Relaxed structures: Ge

A uniaxial stress strained pure Ge along [11-20]. Positive strain is tensile. The atoms and the rest of the lattice relaxed, so that the only stress is the imposed one.

Ge (P63/mmc), +0.8% uniaxial strain along [11-20], relaxed in PBEsol (GPAW):
{"group": "Cmcm", "cell": {"a": 4.039, "b": 6.927, "c": 6.594}, "sites": [["Ge", "8f", 0, 0.3328, 0.0625]]}

Ge (P63/mmc), +1.6% uniaxial strain along [11-20], relaxed in PBEsol (GPAW):
{"group": "Cmcm", "cell": {"a": 4.071, "b": 6.914, "c": 6.591}, "sites": [["Ge", "8f", 0, 0.3322, 0.0623]]}

Ge (P63/mmc), +2.4% uniaxial strain along [11-20], relaxed in PBEsol (GPAW):
{"group": "Cmcm", "cell": {"a": 4.103, "b": 6.899, "c": 6.585}, "sites": [["Ge", "8f", 0, 0.3317, 0.062]]}

Ge (P63/mmc), +2.4% uniaxial strain along [11-20], other dimensions held, relaxed in PBEsol (GPAW):
{"group": "Cmcm", "cell": {"a": 4.103, "b": 6.941, "c": 6.602}, "sites": [["Ge", "8f", 0, 0.332, 0.062]]}
